Sr2Mn2SnO8 (C2/m)

The starting structure is a calculated one from the Open Quantum Materials Database.

Method
The geometry is from HSE06 (420 eV cutoff) under symmetry constraints. Values from r2SCAN and the machine-learned potential PET-OMat-S+D3(BJ) follow a separate relaxation.

Computing times, on virtual CPUs of a shared AMD EPYC server
Method | k-points | One run
HSE06 | 5×5×5 | 97 s on 6 CPUs
r2SCAN | 5×5×5 | 2.8 min on 1 CPU
r2SCAN+rVV10 | 5×5×5 | 69 s on 1 CPU
HISS | 3×3×3 | 88 s on 2 CPUs
PET-OMat-S+D3(BJ) | n/a | under 1 s on 1 CPU
PBEsol+DMFT (w2dynamics) | 6×6×6 | not given
One run is the wall time to compute the 13-atom cell from scratch, at fixed geometry with those k-points, plus any analysis of its bands, orbitals and charges, which differs between methods. DMFT's k-points and times are for primitive cells, which can have fewer atoms, and one run covers its bands and all the iterations of its loop.

The formation energy's elemental references include antiferromagnetic fcc Mn. Bulk Sr2Mn2SnO8 was computed with parallel spins. At its relaxed geometry under PBEsol, the lower of two antiparallel starts ends within 15 meV per magnetic atom, so the true order is left open.

Structure
Monoclinic, C2/m (No. 12), with a = 11.705 Å, b = 5.904 Å, c = 5.300 Å, β = 109.9°
O 4i (0.9070, 0, 0.088), 4i (0.4062, 0, 0.045), 8j (0.0969, 0.232, 0.367)
Mn 4g (0, 0.261, 0)
Sr 4i (0.2775, 0, 0.321)
Sn 2c (0, 0, 1/2)

Sr has 6 O at 2.40 to 2.60 Å; Mn has 6 O at 1.85 to 2.03 Å; Sn has 6 O at 2.05 to 2.08 Å.

Properties
Property | Method and value
Band gap (eV) | HSE06 gives 3.26, r2SCAN gives 2.01
Formation energy (eV/atom) | HSE06 gives −2.126, r2SCAN gives −2.400
Spin moment per atom (μB) | HSE06 gives 0.46, r2SCAN gives 0.46
Volume per atom (Å³) | HSE06 gives 13.25, r2SCAN gives 13.32, PET-OMat-S+D3(BJ) gives 13.64
Bulk modulus (GPa) | PET-OMat-S+D3(BJ) gives 115
Harmonic-mean hole mass (m_e) | r2SCAN gives 2.91

PBEsol in a DFT program disagrees on the band gap, giving 1.17 eV. Dynamical mean-field theory (PBEsol+DMFT in w2dynamics; U = 6.8 eV and J = 0.76 eV on Mn d; a static U of 8 eV on O p) describes the paramagnet at 600 K. Such results depend on U and J, and a gap is typically 0.6 eV off. The paramagnet is an insulator, whose states are 61% Mn d just below the gap and 70% just above. It has a gap of about 2.2 eV and unscreened d moments of up to 3.0 μB.

Stability
At 0 K, PBEsol in a DFT program finds no imaginary vibration at the zone centre.